Relaxed structures: ScAgP2Se6

Sheets with different numbers of (0001) layers were taken from layered ScAgP2Se6, stacked as in the bulk. Each sheet stands free in vacuum, and its atoms and in-plane lattice relaxed.

ScAgP2Se6 (P-31c), relaxed in HSE06+D3 (VASP):
{"group": "P-31c", "cell": {"a": 6.474, "c": 13.722}, "sites": [["Ag", "2c", "1/3", "2/3", 0.25], ["P", "4f", "1/3", "2/3", 0.6692], ["Sc", "2a", 0, 0, 0.25], ["Se", "12i", 0.0257, 0.3313, 0.6223]]}

ScAgP2Se6 (P-31c), relaxed in rVV10 (our DFT code):
{"group": "P-31c", "cell": {"a": 6.558, "c": 13.367}, "sites": [["Ag", "2c", "1/3", "2/3", 0.25], ["P", "4f", "1/3", "2/3", 0.665], ["Sc", "2a", 0, 0, 0.25], ["Se", "12i", 0.0214, 0.3272, 0.6162]]}

ScAgP2Se6 (P-31c), relaxed in r2SCAN+D3(BJ)-ATM (our DFT code):
{"group": "P-31c", "cell": {"a": 6.468, "c": 13.5}, "sites": [["Ag", "2c", "1/3", "2/3", 0.25], ["P", "4f", "1/3", "2/3", 0.6673], ["Sc", "2a", 0, 0, 0.25], ["Se", "12i", 0.022, 0.3309, 0.6202]]}

A sheet of ScAgP2Se6 (P-31c), 1 layer, relaxed in HSE06+D3 (VASP):
10
Lattice="6.4771 0 0 -3.2385 5.6093 0 0 0 16.5769" pbc="T T F"
Se 0.901 1.857 6.531
Se -2.081 3.901 6.531
Se 1.18 5.461 6.531
P 0 3.74 7.179
Sc 0 0 8.288
Ag 3.239 1.87 8.288
P 0 3.74 9.398
Se -0.901 1.857 10.046
Se 2.081 3.901 10.046
Se -1.18 5.461 10.046

A sheet of ScAgP2Se6 (P-31c), 1 layer, relaxed in rVV10 (our DFT code):
10
Lattice="6.5422 0 0 -3.2711 5.6658 0 0 0 16.5769" pbc="T T F"
Se 0.922 1.849 6.495
Se -2.131 3.942 6.495
Se 1.209 5.54 6.495
P 0 3.777 7.15
Sc 0 0 8.288
Ag 3.271 1.889 8.288
P 0 3.777 9.427
Se -0.922 1.849 10.081
Se 2.131 3.942 10.081
Se -1.209 5.54 10.081

A sheet of ScAgP2Se6 (P-31c), 1 layer, relaxed in r2SCAN+D3(BJ) (our DFT code):
10
Lattice="6.4615 0 0 -3.2308 5.5958 0 0 0 16.5769" pbc="T T F"
Se 0.923 1.85 6.532
Se -2.091 3.872 6.532
Se 1.167 5.471 6.532
P 0 3.731 7.171
Sc 0 0 8.288
Ag 3.231 1.865 8.288
P 0 3.731 9.405
Se -0.923 1.85 10.045
Se 2.091 3.872 10.045
Se -1.167 5.471 10.045

A sheet of ScAgP2Se6 (P-31c), 1 layer, relaxed in r2SCAN+D3(BJ)-ATM (our DFT code):
10
Lattice="6.4652 0 0 -3.2326 5.599 0 0 0 16.5769" pbc="T T F"
Se 0.923 1.851 6.534
Se -2.091 3.874 6.534
Se 1.168 5.473 6.534
P 0 3.733 7.172
Sc 0 0 8.288
Ag 3.233 1.866 8.288
P 0 3.733 9.405
Se -0.923 1.851 10.043
Se 2.091 3.874 10.043
Se -1.168 5.473 10.043

A sheet of ScAgP2Se6 (P-31c), 2 layers, relaxed in HSE06+D3 (VASP):
20
Lattice="6.4756 0 0 -3.2378 5.6081 0 0 0 23.2621" pbc="T T F"
Se 0.908 1.858 6.429
Se -2.083 3.893 6.429
Se 1.174 5.465 6.429
P 0 3.739 7.069
Sc 0 0 8.179
Ag 3.238 1.869 8.233
P 0 3.739 9.288
Se -0.898 1.856 9.939
Se 2.079 3.902 9.939
Se -1.181 5.458 9.939
Se 4.419 0.151 13.323
Se 1.159 1.706 13.323
Se 4.136 3.752 13.323
P 3.238 1.869 13.975
Ag 0 3.739 15.029
Sc 0 0 15.083
P 3.238 1.869 16.193
Se 2.063 0.143 16.833
Se 5.32 1.716 16.833
Se 2.33 3.75 16.833

A sheet of ScAgP2Se6 (P-31c), 2 layers, relaxed in rVV10 (our DFT code):
20
Lattice="6.5491 0 0 -3.2746 5.6717 0 0 0 23.2621" pbc="T T F"
Se 0.921 1.847 6.487
Se -2.135 3.951 6.487
Se 1.214 5.546 6.487
P 0 3.781 7.131
Sc 0 0 8.288
Ag 3.275 1.891 8.285
P 0 3.781 9.406
Se -0.933 1.859 10.07
Se 2.132 3.934 10.07
Se -1.198 5.551 10.07
Se 4.473 0.121 13.192
Se 1.143 1.738 13.192
Se 4.208 3.813 13.192
P 3.275 1.891 13.856
Sc 0 0 14.974
Ag 0 3.781 14.977
P 3.275 1.891 16.131
Se 2.06 0.126 16.775
Se 5.41 1.721 16.775
Se 2.354 3.825 16.775

A sheet of ScAgP2Se6 (P-31c), 2 layers, relaxed in r2SCAN+D3(BJ) (our DFT code):
20
Lattice="6.4599 0 0 -3.23 5.5944 0 0 0 23.2621" pbc="T T F"
Se 0.926 1.848 6.519
Se -2.092 3.869 6.519
Se 1.167 5.472 6.519
P 0 3.73 7.152
Sc 0 0 8.276
Ag 3.23 1.865 8.293
P 0 3.73 9.385
Se -0.927 1.851 10.028
Se 2.09 3.866 10.028
Se -1.163 5.472 10.028
Se 4.393 0.123 13.234
Se 1.14 1.729 13.234
Se 4.157 3.743 13.234
P 3.23 1.865 13.877
Sc 0 0 14.986
Ag 0 3.73 14.969
P 3.23 1.865 16.11
Se 2.063 0.123 16.743
Se 5.322 1.726 16.743
Se 2.304 3.746 16.743

A sheet of ScAgP2Se6 (P-31c), 2 layers, relaxed in r2SCAN+D3(BJ)-ATM (our DFT code):
20
Lattice="6.4664 0 0 -3.2332 5.6001 0 0 0 23.2621" pbc="T T F"
Se 0.923 1.85 6.495
Se -2.092 3.876 6.495
Se 1.169 5.474 6.495
P 0 3.733 7.129
Sc 0 0 8.253
Ag 3.233 1.867 8.255
P 0 3.733 9.362
Se -0.928 1.855 10.003
Se 2.091 3.869 10.003
Se -1.163 5.477 10.003
Se 4.396 0.123 13.26
Se 1.142 1.731 13.26
Se 4.162 3.745 13.26
P 3.233 1.867 13.9
Sc 0 0 15.009
Ag 0 3.733 15.007
P 3.233 1.867 16.133
Se 2.064 0.126 16.767
Se 5.326 1.724 16.767
Se 2.31 3.75 16.767

A sheet of ScAgP2Se6 (P-31c), 3 layers, relaxed in rVV10 (our DFT code):
30
Lattice="6.5518 0 0 -3.2759 5.674 0 0 0 29.9473" pbc="T T F"
Se 0.921 1.848 6.485
Se -2.136 3.953 6.485
Se 1.215 5.547 6.485
P 0 3.783 7.129
Sc 0 0 8.286
Ag 3.276 1.891 8.279
P 0 3.783 9.403
Se -0.934 1.86 10.067
Se 2.132 3.935 10.067
Se -1.198 5.553 10.067
Se 4.479 0.12 13.183
Se 1.141 1.735 13.183
Se 4.208 3.819 13.183
P 3.276 1.891 13.837
Sc 0 0 14.974
Ag 0 3.783 14.974
P 3.276 1.891 16.11
Se 2.073 0.12 16.764
Se 5.411 1.735 16.764
Se 2.344 3.819 16.764
Se 0.934 1.86 19.88
Se -2.132 3.935 19.88
Se 1.198 5.553 19.88
P 0 3.783 20.544
Sc 0 0 21.661
Ag 3.276 1.891 21.668
P 0 3.783 22.819
Se -0.921 1.848 23.462
Se 2.136 3.953 23.462
Se -1.215 5.547 23.462

A sheet of ScAgP2Se6 (P-31c), 3 layers, relaxed in r2SCAN+D3(BJ) (our DFT code):
30
Lattice="6.4594 0 0 -3.2297 5.594 0 0 0 29.9473" pbc="T T F"
Se 0.925 1.848 6.513
Se -2.092 3.869 6.513
Se 1.167 5.471 6.513
P 0 3.729 7.146
Sc 0 0 8.27
Ag 3.23 1.865 8.286
P 0 3.729 9.379
Se -0.927 1.851 10.021
Se 2.09 3.865 10.021
Se -1.163 5.471 10.021
Se 4.392 0.12 13.222
Se 1.138 1.73 13.222
Se 4.159 3.744 13.222
P 3.23 1.865 13.858
Sc 0 0 14.974
Ag 0 3.729 14.974
P 3.23 1.865 16.089
Se 2.067 0.12 16.725
Se 5.322 1.73 16.725
Se 2.3 3.744 16.725
Se 0.927 1.851 19.926
Se -2.09 3.865 19.926
Se 1.163 5.471 19.926
P 0 3.729 20.569
Sc 0 0 21.677
Ag 3.23 1.865 21.661
P 0 3.729 22.802
Se -0.925 1.848 23.434
Se 2.092 3.869 23.434
Se -1.167 5.471 23.434

A sheet of ScAgP2Se6 (P-31c), 3 layers, relaxed in r2SCAN+D3(BJ)-ATM (our DFT code):
30
Lattice="6.4661 0 0 -3.233 5.5998 0 0 0 29.9473" pbc="T T F"
Se 0.923 1.85 6.453
Se -2.093 3.876 6.453
Se 1.17 5.474 6.453
P 0 3.733 7.086
Sc 0 0 8.212
Ag 3.233 1.867 8.211
P 0 3.733 9.319
Se -0.929 1.855 9.96
Se 2.091 3.868 9.96
Se -1.162 5.477 9.96
Se 4.397 0.122 13.221
Se 1.14 1.73 13.221
Se 4.161 3.747 13.221
P 3.233 1.867 13.857
Sc 0 0 14.974
Ag 0 3.733 14.974
P 3.233 1.867 16.09
Se 2.069 0.122 16.727
Se 5.326 1.73 16.727
Se 2.305 3.747 16.727
Se 0.929 1.855 19.987
Se -2.091 3.868 19.987
Se 1.162 5.477 19.987
P 0 3.733 20.628
Sc 0 0 21.736
Ag 3.233 1.867 21.736
P 0 3.733 22.861
Se -0.923 1.85 23.495
Se 2.093 3.876 23.495
Se -1.17 5.474 23.495

A sheet of ScAgP2Se6 (P-31c), 4 layers, relaxed in rVV10 (our DFT code):
40
Lattice="6.5535 0 0 -3.2767 5.6755 0 0 0 36.6325" pbc="T T F"
Se 0.921 1.849 6.484
Se -2.136 3.954 6.484
Se 1.215 5.548 6.484
P 0 3.784 7.127
Sc 0 0 8.285
Ag 3.277 1.892 8.279
P 0 3.784 9.401
Se -0.934 1.861 10.065
Se 2.132 3.936 10.065
Se -1.198 5.554 10.065
Se 4.48 0.121 13.181
Se 1.141 1.735 13.181
Se 4.209 3.819 13.181
P 3.277 1.892 13.834
Sc 0 0 14.971
Ag 0 3.784 14.969
P 3.277 1.892 16.107
Se 2.074 0.12 16.76
Se 5.412 1.736 16.76
Se 2.344 3.819 16.76
Se 0.933 1.856 19.872
Se -2.136 3.939 19.872
Se 1.202 5.555 19.872
P 0 3.784 20.526
Sc 0 0 21.661
Ag 3.277 1.892 21.663
P 0 3.784 22.799
Se -0.932 1.856 23.452
Se 2.135 3.94 23.452
Se -1.203 5.555 23.452
Se 4.475 0.122 26.567
Se 1.145 1.739 26.567
Se 4.211 3.815 26.567
P 3.277 1.892 27.231
Sc 0 0 28.348
Ag 0 3.784 28.354
P 3.277 1.892 29.505
Se 2.061 0.127 30.148
Se 5.413 1.722 30.148
Se 2.356 3.827 30.148

A sheet of ScAgP2Se6 (P-31c), 4 layers, relaxed in r2SCAN+D3(BJ) (our DFT code):
40
Lattice="6.4594 0 0 -3.2297 5.594 0 0 0 36.6325" pbc="T T F"
Se 0.925 1.847 6.509
Se -2.092 3.869 6.509
Se 1.167 5.472 6.509
P 0 3.729 7.141
Sc 0 0 8.267
Ag 3.23 1.865 8.283
P 0 3.729 9.374
Se -0.927 1.852 10.017
Se 2.09 3.865 10.017
Se -1.162 5.471 10.017
Se 4.392 0.121 13.215
Se 1.138 1.73 13.215
Se 4.159 3.744 13.215
P 3.23 1.865 13.851
Sc 0 0 14.967
Ag 0 3.729 14.966
P 3.23 1.865 16.083
Se 2.067 0.12 16.718
Se 5.322 1.73 16.718
Se 2.301 3.744 16.718
Se 0.929 1.85 19.914
Se -2.092 3.864 19.914
Se 1.163 5.474 19.914
P 0 3.729 20.55
Sc 0 0 21.666
Ag 3.23 1.865 21.667
P 0 3.729 22.781
Se -0.929 1.85 23.417
Se 2.092 3.864 23.417
Se -1.163 5.473 23.417
Se 4.392 0.123 26.615
Se 1.14 1.729 26.615
Se 4.157 3.742 26.615
P 3.23 1.865 27.259
Ag 0 3.729 28.35
Sc 0 0 28.366
P 3.23 1.865 29.492
Se 2.062 0.122 30.124
Se 5.322 1.725 30.124
Se 2.304 3.747 30.124

A sheet of ScAgP2Se6 (P-31c), 4 layers, relaxed in r2SCAN+D3(BJ)-ATM (our DFT code):
40
Lattice="6.4671 0 0 -3.2336 5.6007 0 0 0 36.6325" pbc="T T F"
Se 0.923 1.851 6.421
Se -2.093 3.876 6.421
Se 1.169 5.475 6.421
P 0 3.734 7.053
Sc 0 0 8.179
Ag 3.234 1.867 8.181
P 0 3.734 9.287
Se -0.928 1.855 9.928
Se 2.091 3.869 9.928
Se -1.163 5.477 9.928
Se 4.398 0.123 13.185
Se 1.141 1.731 13.185
Se 4.162 3.747 13.185
P 3.234 1.867 13.821
Sc 0 0 14.938
Ag 0 3.734 14.938
P 3.234 1.867 16.055
Se 2.069 0.123 16.691
Se 5.326 1.73 16.691
Se 2.306 3.748 16.691
Se 0.928 1.853 19.942
Se -2.093 3.871 19.942
Se 1.165 5.478 19.942
P 0 3.734 20.577
Sc 0 0 21.695
Ag 3.234 1.867 21.695
P 0 3.734 22.811
Se -0.928 1.853 23.447
Se 2.092 3.87 23.447
Se -1.164 5.478 23.447
Se 4.397 0.124 26.705
Se 1.142 1.731 26.705
Se 4.162 3.746 26.705
P 3.234 1.867 27.345
Sc 0 0 28.454
Ag 0 3.734 28.452
P 3.234 1.867 29.579
Se 2.064 0.126 30.212
Se 5.326 1.725 30.212
Se 2.31 3.75 30.212
